Relaxed structures: PF3

Biaxial strain was applied to PF3 in the (100) plane. Positive strain is tensile. The atoms and the rest of the lattice relaxed, so that the only stress is the imposed one.

PF3 (Ama2), -1.5% biaxial strain in the (100) plane, relaxed in HSE06+D3 (VASP):
{"group": "Ama2", "cell": {"a": 8.096, "b": 8.013, "c": 4.406}, "sites": [["F", "4b", 0.25, 0.4879, 0.8822], ["F", "8c", 0.1045, 0.3355, 0.2535], ["P", "4b", 0.25, 0.3065, 0.0219]]}

PF3 (Ama2), -1.5% biaxial strain in the (100) plane, relaxed in rev-vdW-DF2 (VASP):
{"group": "Ama2", "cell": {"a": 7.859, "b": 7.991, "c": 4.21}, "sites": [["F", "4b", 0.25, 0.4997, 0.1266], ["F", "8c", 0.0978, 0.1589, 0.2379], ["P", "4b", 0.25, 0.187, 0.4865]]}

PF3 (Ama2), -1.5% biaxial strain in the (100) plane, relaxed in r2SCAN+D3(BJ) (VASP):
{"group": "Ama2", "cell": {"a": 7.833, "b": 7.829, "c": 4.153}, "sites": [["F", "4b", 0.25, 0.4994, 0.874], ["F", "8c", 0.0992, 0.3384, 0.2618], ["P", "4b", 0.25, 0.3108, 0.0135]]}

PF3 (Ama2), -0.75% biaxial strain in the (100) plane, relaxed in HSE06+D3 (VASP):
{"group": "Ama2", "cell": {"a": 8.042, "b": 8.074, "c": 4.439}, "sites": [["F", "4b", 0.25, 0.488, 0.8843], ["F", "8c", 0.1036, 0.3362, 0.2522], ["P", "4b", 0.25, 0.3078, 0.0223]]}

PF3 (Ama2), -0.75% biaxial strain in the (100) plane, relaxed in rev-vdW-DF2 (VASP):
{"group": "Ama2", "cell": {"a": 7.834, "b": 8.052, "c": 4.242}, "sites": [["F", "4b", 0.25, 0.4992, 0.8748], ["F", "8c", 0.0973, 0.3412, 0.261], ["P", "4b", 0.25, 0.3134, 0.0142]]}

PF3 (Ama2), -0.75% biaxial strain in the (100) plane, relaxed in r2SCAN+D3(BJ) (VASP):
{"group": "Ama2", "cell": {"a": 7.803, "b": 7.888, "c": 4.185}, "sites": [["F", "4b", 0.25, 0.0009, 0.6243], ["F", "8c", 0.0987, 0.1611, 0.2394], ["P", "4b", 0.25, 0.1881, 0.4859]]}

PF3 (Ama2), +0.75% biaxial strain in the (100) plane, relaxed in HSE06+D3 (VASP):
{"group": "Ama2", "cell": {"a": 7.985, "b": 8.197, "c": 4.506}, "sites": [["F", "4b", 0.25, 0.4856, 0.8875], ["F", "8c", 0.1025, 0.3358, 0.2501], ["P", "4b", 0.25, 0.3082, 0.0233]]}

PF3 (Ama2), +0.75% biaxial strain in the (100) plane, relaxed in rev-vdW-DF2 (VASP):
{"group": "Ama2", "cell": {"a": 7.774, "b": 8.173, "c": 4.306}, "sites": [["F", "4b", 0.25, 0.4976, 0.8779], ["F", "8c", 0.0962, 0.3416, 0.2588], ["P", "4b", 0.25, 0.3146, 0.0155]]}

PF3 (Ama2), +0.75% biaxial strain in the (100) plane, relaxed in r2SCAN+D3(BJ) (VASP):
{"group": "Ama2", "cell": {"a": 7.753, "b": 8.008, "c": 4.248}, "sites": [["F", "4b", 0.25, 0.497, 0.8789], ["F", "8c", 0.0978, 0.3389, 0.2584], ["P", "4b", 0.25, 0.3126, 0.0153]]}

PF3 (Ama2), +1.5% biaxial strain in the (100) plane, relaxed in HSE06+D3 (VASP):
{"group": "Ama2", "cell": {"a": 7.952, "b": 8.258, "c": 4.54}, "sites": [["F", "4b", 0.25, 0.0154, 0.6109], ["F", "8c", 0.1019, 0.1642, 0.251], ["P", "4b", 0.25, 0.1916, 0.4761]]}

PF3 (Ama2), +1.5% biaxial strain in the (100) plane, relaxed in rev-vdW-DF2 (VASP):
{"group": "Ama2", "cell": {"a": 7.744, "b": 8.234, "c": 4.338}, "sites": [["F", "4b", 0.25, 0.0034, 0.6206], ["F", "8c", 0.0957, 0.1583, 0.2423], ["P", "4b", 0.25, 0.185, 0.4839]]}

PF3 (Ama2), +1.5% biaxial strain in the (100) plane, relaxed in r2SCAN+D3(BJ) (VASP):
{"group": "Ama2", "cell": {"a": 7.727, "b": 8.067, "c": 4.279}, "sites": [["F", "4b", 0.25, 0.0035, 0.6192], ["F", "8c", 0.0973, 0.1609, 0.2428], ["P", "4b", 0.25, 0.1866, 0.4843]]}

PF3 (Ama2), +1.5% biaxial strain in the (100) plane, other dimensions held, relaxed in HSE06+D3 (VASP):
{"group": "Ama2", "cell": {"a": 8.022, "b": 8.258, "c": 4.54}, "sites": [["F", "4b", 0.25, 0.0198, 0.6127], ["F", "8c", 0.1032, 0.1668, 0.2505], ["P", "4b", 0.25, 0.1952, 0.4752]]}

PF3 (Ama2), +1.5% biaxial strain in the (100) plane, other dimensions held, relaxed in rev-vdW-DF2 (VASP):
{"group": "Ama2", "cell": {"a": 7.803, "b": 8.234, "c": 4.338}, "sites": [["F", "4b", 0.25, 0.0051, 0.621], ["F", "8c", 0.0968, 0.1595, 0.2422], ["P", "4b", 0.25, 0.1865, 0.4836]]}

PF3 (Ama2), +1.5% biaxial strain in the (100) plane, other dimensions held, relaxed in r2SCAN+D3(BJ) (VASP):
{"group": "Ama2", "cell": {"a": 7.779, "b": 8.067, "c": 4.279}, "sites": [["F", "4b", 0.25, 0.0046, 0.6194], ["F", "8c", 0.0982, 0.1618, 0.2428], ["P", "4b", 0.25, 0.1877, 0.4841]]}
